Computed properties of Mo2CrMn (Fm-3m)

This crystal was modelled from Nb2CrMn (Fm-3m) by replacing Nb by Mo.

How was it computed?
We optimised the atoms and lattice with plane-wave r2SCAN in our DFT code, keeping the symmetry. For comparison we relaxed it with the hybrid HSE06 (our DFT code) and PBEsol (our DFT code).

Computing times, on virtual CPUs of a shared AMD EPYC server
Method | k-points | One run
r2SCAN (our DFT code) | 11×11×11 | 19 s on 1 CPU
r2SCAN (VASP) | 11×11×11 | not given
PBEsol (our DFT code) | 11×11×11 | 14 s on 1 CPU
r2SCAN+SOC (VASP) | 11×11×11 | not given
SCAN (VASP) | 11×11×11 | not given
SCAN+rVV10 (VASP) | 11×11×11 | not given
HSE06 (our DFT code) | 9×9×9 | 24 s on 4 CPUs
RPA@PBEsol (VASP) | n/a | not given
One run is the wall time to compute the 4-atom cell from scratch, at fixed geometry with those k-points, plus any analysis of its bands, orbitals and charges, which differs between methods. The RPA's time for a cell covers about twenty starts of its program, on the primitive cell and several k-meshes, which count as one run.

The properties listed below are for a state with no moment on Cr or Mn. The formation energy's elemental references include antiferromagnetic fcc Mn. HSE06 tends to make a metal's bands too wide and its moments too large, so a GGA is often nearer to measurement. The density of states is a broadened average over interpolated bands, and can be 20% or more from the value at the Fermi level itself.

Where are the atoms?
The crystal is cubic (Fm-3m). Its primitive cell in POSCAR format:
Mo2CrMn
1.0
0 2.9865 2.9865
2.9865 0 2.9865
2.9865 2.9865 0
Cr Mn Mo
1 1 2
Direct
0 0 0
0.5 0.5 0.5
0.25 0.25 0.25
0.75 0.75 0.75

What is known of its stability?
At 0 K, PBEsol finds no imaginary vibration at the zone centre, though the machine-learned potential SevenNet-l3i5 finds it unstable, with imaginary vibration at the zone centre (down to 123i cm⁻¹). In r2SCAN it is unstable against its elements. The RPA's numerical error is about 5 meV per atom in a crystal with a clear gap and 15 in one without (40 in a magnetic metal), or at times three times that, so it doesn't resolve smaller differences. Its formation energies count from magnetic elements whose own energies can be 0.1 to 0.2 eV per atom off. In RPA@PBEsol (VASP), at the r2SCAN geometry and so with some strain energy, this crystal's formation energy from the elements is 0.109 eV/atom.

What does the calculation predict?
Property | Method and value
Formation energy (eV/atom) | r2SCAN gives 0.261, HSE06 gives 0.772, PBEsol gives 0.093
Volume per atom (Å³) | r2SCAN gives 13.32, HSE06 gives 13.18, PBEsol gives 13.08
Bulk modulus (GPa) | r2SCAN gives 276, HSE06 gives 286, PBEsol gives 283
Density of states at E_F (states/eV per atom) | r2SCAN gives 0.92, HSE06 gives 0.58, PBEsol gives 1.01
Shear modulus (GPa) | r2SCAN gives 111, HSE06 gives 137, PBEsol gives 107

It has no band gap in r2SCAN, and the states at the Fermi level are mainly Mo d, Mn d and Cr d. It has none in HSE06 either. The machine-learned potential SevenNet-l3i5 disagrees on the shear modulus, giving 69 GPa.